BaSrPbSnO6 (P3m1)

BaSrPbSnO6 was modelled from Ba2MnSnO6 (P3m1; itself made from BaMnO3 by substitution) by replacing 50% of the Ba by Sr in an ordered pattern, then replacing Mn by Pb.

How was it computed?
Structure relaxed by PBE in the program VASP. Also run on that structure: the hybrid HSE06 (VASP). Relaxed separately: the machine-learned potential MACE-MPA-0.

Computing times, on virtual CPUs of a shared server
Method | k-points | One run
PBE (VASP) | 5×5×5 | not given
r2SCAN (GPAW) | 5×5×5 | 13 min on 6 CPUs
HSE06 (VASP) | 3×3×3 | not given
MACE-MPA-0 | n/a | under 1 s on 1 CPU
One run is the wall time to compute the 10-atom cell from scratch, at fixed geometry with those k-points, plus any analysis of its bands, orbitals and charges, which differs between methods.

An atom moved by 1.2 Å as the cell relaxed, so its bonds may not be those that it was built with. A machine-learned potential finds that this structure, once disturbed, distorts and gains at least 79 meV per atom. Spin-orbit coupling is left out of the properties listed below, though the crystal holds Pb.

Where are the atoms?
The crystal is trigonal (P3m1). Its primitive cell in extended XYZ format, in Å:
10
Lattice="0 3.1045 -5.3771 0 3.1045 5.3771 5.7604 0 0" pbc="T T T"
O 3.813 3.104 3.754
O 3.813 1.405 0.811
O 3.813 4.803 0.811
O 1.065 3.104 -3.746
O 1.065 4.796 -0.816
O 1.065 1.413 -0.816
Pb 5.317 0 0
Sn 2.461 0 0
Sr 5.38 3.104 -1.792
Ba 2.117 3.104 1.792

Ba has 3 O at 2.59 Å; Sr has 3 O at 2.43 Å; Sn has 6 O at 2.11 to 2.15 Å.

What is known of its stability?
At 0 K, PBE finds it unstable, with imaginary vibration at the zone centre (down to 128i cm⁻¹).

What does the calculation predict?
Property | Method and value
Band gap (eV) | PBE gives 1.61, HSE06 gives 3.06
Formation energy (eV/atom) | PBE gives −1.764
Volume per atom (Å³) | PBE gives 19.23, MACE-MPA-0 gives 19.41
Highest TO phonon at Γ (cm⁻¹) | PBE gives 574, MACE-MPA-0 gives 565

In PBE the gap is direct; the valence edge is mainly O p. mBJ in the program VASP has no result, as it failed a test of convergence.